Relaxed structures: MnPtNi2

In MnPtNi2, one Pt atom in 8 was replaced by Cu or Zn. All runs used one cell of 32 atoms, in which the atoms and the lattice relaxed.

Cu substituting for Pt in MnPtNi2 (I-4m2), 1 in 8, spin-polarized, relaxed in PBEsol:
32
Lattice="-7.2211 0 0 0 -7.223 0 -3.6105 3.6115 7.2904" pbc="T T T"
Mn -3.611 -7.219 0.004
Ni -5.457 -5.417 0.03
Ni -1.764 -5.417 0.03
Mn -7.221 -3.619 0.014
Mn -3.611 -3.616 0.004
Ni -5.417 -1.806 0.002
Ni -1.804 -1.806 0.002
Mn -7.221 0.008 0.014
Cu -7.221 -5.417 1.825
Pt -3.611 -5.417 1.815
Ni -5.44 -3.636 1.826
Ni -1.781 -3.636 1.826
Pt -7.221 -1.806 1.836
Pt -3.611 -1.806 1.825
Ni -5.44 0.024 1.826
Ni -1.781 0.024 1.826
Mn -9.018 -5.417 3.632
Mn -5.424 -5.417 3.632
Ni -7.221 -3.652 3.616
Ni -3.611 -3.612 3.642
Mn -9.022 -1.806 3.641
Mn -5.42 -1.806 3.641
Ni -7.221 0.041 3.616
Ni -3.611 0.001 3.642
Pt -9.021 -3.606 5.465
Pt -5.421 -3.606 5.465
Ni -7.221 -1.806 5.464
Ni -3.611 -1.806 5.471
Pt -9.021 -0.005 5.465
Pt -5.421 -0.005 5.465
Ni -7.221 1.806 5.457
Ni -3.611 1.806 5.463

Zn substituting for Pt in MnPtNi2 (I-4m2), 1 in 8, spin-polarized, relaxed in PBEsol:
{"group": "I-4m2", "cell": {"a": 7.227, "c": 14.613}, "sites": [["Mn", "8i", 0, 0.2508, 0.6246], ["Mn", "8i", 0, 0.2528, 0.1253], ["Ni", "2c", 0, 0.5, 0.25], ["Ni", "2d", 0, 0.5, 0.75], ["Ni", "4e", 0, 0, 0.2495], ["Ni", "8g", 0.2467, 0.2467, 0], ["Ni", "8i", 0, 0.2434, 0.8767], ["Ni", "8i", 0, 0.2497, 0.3752], ["Pt", "2b", 0, 0, 0.5], ["Pt", "4f", 0, 0.5, 0.5008], ["Pt", "8h", 0.249, 0.251, 0.75], ["Zn", "2a", 0, 0, 0]]}
